Relaxed structures: Ag

The amount of Pt in Ag was varied, by putting it in place of one Ag atom in cells of 27, 16 and 8 atoms. In each cell the atoms and the lattice relaxed.

Pt substituting for Ag in Ag (Fm-3m), 3.7% Pt, relaxed in r2SCAN (VASP):
{"group": "Fm-3m", "cell": {"a": 12.298}, "sites": [["Ag", "24e", 0, 0, 0.3338], ["Ag", "32f", 0.1667, 0.1667, 0.3333], ["Ag", "48h", 0, 0.166, 0.166], ["Pt", "4a", 0, 0, 0]]}

Pt substituting for Ag in Ag (Fm-3m), 3.7% Pt, relaxed in PBEsol (VASP):
{"group": "Fm-3m", "cell": {"a": 12.14}, "sites": [["Ag", "24e", 0, 0, 0.3337], ["Ag", "32f", 0.1667, 0.1667, 0.3333], ["Ag", "48h", 0, 0.166, 0.166], ["Pt", "4a", 0, 0, 0]]}

Pt substituting for Ag in Ag (Fm-3m), 3.7% Pt, relaxed in optB88-vdW (SIESTA):
{"group": "Fm-3m", "cell": {"a": 12.417}, "sites": [["Ag", "24e", 0, 0, 0.3337], ["Ag", "32f", 0.1667, 0.1667, 0.3333], ["Ag", "48h", 0, 0.1661, 0.1661], ["Pt", "4a", 0, 0, 0]]}

Pt substituting for Ag in Ag (Fm-3m), 6.25% Pt, relaxed in r2SCAN (VASP):
{"group": "Im-3m", "cell": {"a": 8.182}, "sites": [["Ag", "6b", 0, 0, 0.5], ["Ag", "24h", 0, 0.2488, 0.2488], ["Pt", "2a", 0, 0, 0]]}

Pt substituting for Ag in Ag (Fm-3m), 6.25% Pt, relaxed in PBEsol (VASP):
{"group": "Im-3m", "cell": {"a": 8.08}, "sites": [["Ag", "6b", 0, 0, 0.5], ["Ag", "24h", 0, 0.2489, 0.2489], ["Pt", "2a", 0, 0, 0]]}

Pt substituting for Ag in Ag (Fm-3m), 6.25% Pt, relaxed in optB88-vdW (SIESTA):
{"group": "Im-3m", "cell": {"a": 8.258}, "sites": [["Ag", "6b", 0, 0, 0.5], ["Ag", "24h", 0, 0.2487, 0.2487], ["Pt", "2a", 0, 0, 0]]}

Pt substituting for Ag in Ag (Fm-3m), 12.5% Pt, relaxed in r2SCAN (VASP):
{"group": "Fm-3m", "cell": {"a": 8.152}, "sites": [["Ag", "4b", 0, 0, 0.5], ["Ag", "24d", 0, 0.25, 0.25], ["Pt", "4a", 0, 0, 0]]}

Pt substituting for Ag in Ag (Fm-3m), 12.5% Pt, relaxed in PBEsol (VASP):
{"group": "Fm-3m", "cell": {"a": 8.052}, "sites": [["Ag", "4b", 0, 0, 0.5], ["Ag", "24d", 0, 0.25, 0.25], ["Pt", "4a", 0, 0, 0]]}

Pt substituting for Ag in Ag (Fm-3m), 12.5% Pt, relaxed in WC (Quantum ESPRESSO):
{"group": "Fm-3m", "cell": {"a": 8.069}, "sites": [["Ag", "4b", 0, 0, 0.5], ["Ag", "24d", 0, 0.25, 0.25], ["Pt", "4a", 0, 0, 0]]}

Pt substituting for Ag in Ag (Fm-3m), 12.5% Pt, relaxed in optB88-vdW (SIESTA):
{"group": "Fm-3m", "cell": {"a": 8.233}, "sites": [["Ag", "4b", 0, 0, 0.5], ["Ag", "24d", 0, 0.25, 0.25], ["Pt", "4a", 0, 0, 0]]}
